Relaxed structures: Co3Ni3Sn4S4

Biaxial strain was applied to Co3Ni3Sn4S4 in the (001) plane. Positive strain is tensile. Indices refer to the conventional cell of the ordered crystal (Cm). The atoms and the rest of the lattice relaxed, so that the only stress is the imposed one.

Co3Ni3Sn4S4 (Cm), -1.6% biaxial strain in the (001) plane, relaxed in PBEsol:
{"group": "Cm", "cell": {"a": 9.068, "b": 5.238, "c": 9.385, "beta": 108.96}, "sites": [["Co", "2a", 0.249, 0.5, 0.7493], ["Co", "4b", 0.2492, 0.2504, 0.5], ["Ni", "2a", 0.2506, 0, 0.25], ["Ni", "4b", 0.2507, 0.2502, 0.0001], ["S", "2a", 0.0745, 0.5, 0.8593], ["S", "2a", 0.0766, 0, 0.3579], ["S", "2a", 0.4208, 0.5, 0.6403], ["S", "2a", 0.4283, 0, 0.142], ["Sn", "2a", 0.0007, 0.5, 0.5043], ["Sn", "2a", 0.2481, 0, 0.7461], ["Sn", "2a", 0.2524, 0.5, 0.2544], ["Sn", "2a", 0.4991, 0.5, 0.9961]]}

Co3Ni3Sn4S4 (Cm), -0.8% biaxial strain in the (001) plane, relaxed in PBEsol:
{"group": "Cm", "cell": {"a": 9.142, "b": 5.281, "c": 9.331, "beta": 109.32}, "sites": [["Co", "2a", 0.2491, 0.5, 0.7492], ["Co", "4b", 0.2492, 0.2504, 0.5], ["Ni", "2a", 0.2505, 0, 0.2502], ["Ni", "4b", 0.2507, 0.2502, 0.0001], ["S", "2a", 0.0754, 0.5, 0.8592], ["S", "2a", 0.077, 0, 0.3577], ["S", "2a", 0.4202, 0.5, 0.6405], ["S", "2a", 0.4276, 0, 0.1423], ["Sn", "2a", 0.0007, 0.5, 0.504], ["Sn", "2a", 0.2484, 0, 0.7464], ["Sn", "2a", 0.2522, 0.5, 0.254], ["Sn", "2a", 0.4992, 0.5, 0.9965]]}

Co3Ni3Sn4S4 (Cm), +0.8% biaxial strain in the (001) plane, relaxed in PBEsol:
{"group": "Cm", "cell": {"a": 9.29, "b": 5.366, "c": 9.229, "beta": 110.0}, "sites": [["Co", "2a", 0.2508, 0, 0.251], ["Co", "4b", 0.2508, 0.2495, 0.5002], ["Ni", "2a", 0.2496, 0.5, 0.7495], ["Ni", "4b", 0.2493, 0.25, 0.9997], ["S", "2a", 0.0739, 0.5, 0.8572], ["S", "2a", 0.0812, 0, 0.3593], ["S", "2a", 0.4219, 0.5, 0.6426], ["S", "2a", 0.4228, 0, 0.1409], ["Sn", "2a", 0.0008, 0, 0.003], ["Sn", "2a", 0.2481, 0, 0.7466], ["Sn", "2a", 0.2512, 0.5, 0.2532], ["Sn", "2a", 0.4994, 0, 0.4966]]}

Co3Ni3Sn4S4 (Cm), +1.6% biaxial strain in the (001) plane, relaxed in PBEsol:
{"group": "Cm", "cell": {"a": 9.363, "b": 5.408, "c": 9.181, "beta": 110.33}, "sites": [["Co", "2a", 0.2492, 0.5, 0.7489], ["Co", "4b", 0.2492, 0.2505, 0.4996], ["Ni", "2a", 0.2504, 0, 0.2506], ["Ni", "4b", 0.2507, 0.2498, 0.0004], ["S", "2a", 0.0781, 0.5, 0.8592], ["S", "2a", 0.0787, 0, 0.3573], ["S", "2a", 0.418, 0.5, 0.6407], ["S", "2a", 0.4253, 0, 0.1429], ["Sn", "2a", 0.0006, 0.5, 0.5032], ["Sn", "2a", 0.2489, 0, 0.7469], ["Sn", "2a", 0.2518, 0.5, 0.2532], ["Sn", "2a", 0.4991, 0.5, 0.9973]]}

Co3Ni3Sn4S4 (Cm), +1.6% biaxial strain in the (001) plane, other dimensions held, relaxed in PBEsol:
{"group": "Cm", "cell": {"a": 9.363, "b": 5.408, "c": 9.296, "beta": 109.95}, "sites": [["Co", "2a", 0.2491, 0.5, 0.7485], ["Co", "4b", 0.2492, 0.2505, 0.4999], ["Ni", "2a", 0.2505, 0, 0.251], ["Ni", "4b", 0.2507, 0.25, 0.0002], ["S", "2a", 0.0793, 0.5, 0.8597], ["S", "2a", 0.08, 0, 0.3583], ["S", "2a", 0.417, 0.5, 0.6399], ["S", "2a", 0.4238, 0, 0.142], ["Sn", "2a", 0.0008, 0.5, 0.5037], ["Sn", "2a", 0.249, 0, 0.7466], ["Sn", "2a", 0.2516, 0.5, 0.2535], ["Sn", "2a", 0.4991, 0.5, 0.9969]]}
